Cubic Cd2SrIrO6 from first principles

Cd2SrIrO6 was modelled from Ba2SrIrO6 (Fm-3m) by replacing Ba by Cd.

We optimised the atoms and lattice with plane-wave PBEsol in VASP, keeping the symmetry. For comparison we relaxed it with the machine-learned potential MACE-MPA-0.

Computing times, on virtual CPUs of a shared server
Method | k-points | One run
PBEsol (VASP) | 6×6×6 | 1.8 min on 1 CPU
MACE-MPA-0 | n/a | under 1 s on 1 CPU
One run is the wall time to compute the 10-atom cell from scratch, at fixed geometry with those k-points, plus any analysis of its bands, orbitals and charges, which differs between methods.

A machine-learned potential finds that this structure, once disturbed, distorts and gains at least 324 meV per atom. The density of states is a broadened average over interpolated bands, and can be 20% or more from the value at the Fermi level itself.

Method | Formation energy (eV/atom) | Volume per atom (Å³) | Density of states at E_F (states/eV per atom)
PBEsol | −0.960 | 14.70 | 0.44
MACE-MPA-0 | −1.089 | 15.54 | n/a

It has no band gap in PBEsol, and the states at the Fermi level are mainly Ir d and O p.

At 0 K, MACE-MPA-0 finds it unstable, with imaginary vibration at the zone centre (down to 237i cm⁻¹).

The crystal is cubic (Fm-3m). Its primitive cell in extended XYZ format, in Å:
10
Lattice="0 4.189 4.189 4.189 0 4.189 4.189 4.189 0" pbc="T T T"
O 2.316 4.189 4.189
O 4.189 6.062 4.189
O 4.189 4.189 2.316
O 4.189 4.189 6.062
O 4.189 2.316 4.189
O 6.062 4.189 4.189
Sr 0 0 0
Cd 6.283 6.283 6.283
Cd 2.094 2.094 2.094
Ir 4.189 4.189 4.189